Relaxed structures: PtNi8

In PtNi8, the spins of the Ni atoms were started parallel, alternating in sign from one plane of Ni to the next, or absent. The atoms, the lattice and the sizes of the moments relaxed in each state.

PtNi8 (I4/mmm), spins ferromagnetic, relaxed in r2SCAN (our DFT code):
{"group": "I4/mmm", "cell": {"a": 7.52, "c": 3.546}, "sites": [["Ni", "8h", 0.1716, 0.1716, 0.5], ["Ni", "8i", 0, 0.3381, 0], ["Pt", "2a", 0, 0, 0]]}

PtNi8 (I4/mmm), spins ferromagnetic, relaxed in PBEsol (our DFT code):
{"group": "I4/mmm", "cell": {"a": 7.481, "c": 3.529}, "sites": [["Ni", "8h", 0.1712, 0.1712, 0.5], ["Ni", "8i", 0, 0.3378, 0], ["Pt", "2a", 0, 0, 0]]}

PtNi8 (I4/mmm), spins ferromagnetic, relaxed in N12 (VASP):
{"group": "I4/mmm", "cell": {"a": 7.487, "c": 3.533}, "sites": [["Ni", "8h", 0.1713, 0.1713, 0.5], ["Ni", "8i", 0, 0.3381, 0], ["Pt", "2a", 0, 0, 0]]}

PtNi8 (I4/mmm), spins ferromagnetic, relaxed in r2SCAN+rVV10 (our DFT code):
{"group": "I4/mmm", "cell": {"a": 7.493, "c": 3.533}, "sites": [["Ni", "8h", 0.1716, 0.1716, 0.5], ["Ni", "8i", 0, 0.3381, 0], ["Pt", "2a", 0, 0, 0]]}

PtNi8 (I4/mmm), no spin, relaxed in r2SCAN (our DFT code):
{"group": "I4/mmm", "cell": {"a": 7.479, "c": 3.536}, "sites": [["Ni", "8h", 0.1715, 0.1715, 0.5], ["Ni", "8i", 0, 0.3387, 0], ["Pt", "2a", 0, 0, 0]]}

PtNi8 (I4/mmm), no spin, relaxed in PBEsol (our DFT code):
{"group": "I4/mmm", "cell": {"a": 7.461, "c": 3.525}, "sites": [["Ni", "8h", 0.1712, 0.1712, 0.5], ["Ni", "8i", 0, 0.3381, 0], ["Pt", "2a", 0, 0, 0]]}

PtNi8 (I4/mmm), no spin, relaxed in N12 (VASP):
{"group": "I4/mmm", "cell": {"a": 7.463, "c": 3.533}, "sites": [["Ni", "8h", 0.1713, 0.1713, 0.5], ["Ni", "8i", 0, 0.3384, 0], ["Pt", "2a", 0, 0, 0]]}

PtNi8 (I4/mmm), no spin, relaxed in r2SCAN+rVV10 (our DFT code):
{"group": "I4/mmm", "cell": {"a": 7.453, "c": 3.524}, "sites": [["Ni", "8h", 0.1715, 0.1715, 0.5], ["Ni", "8i", 0, 0.3387, 0], ["Pt", "2a", 0, 0, 0]]}
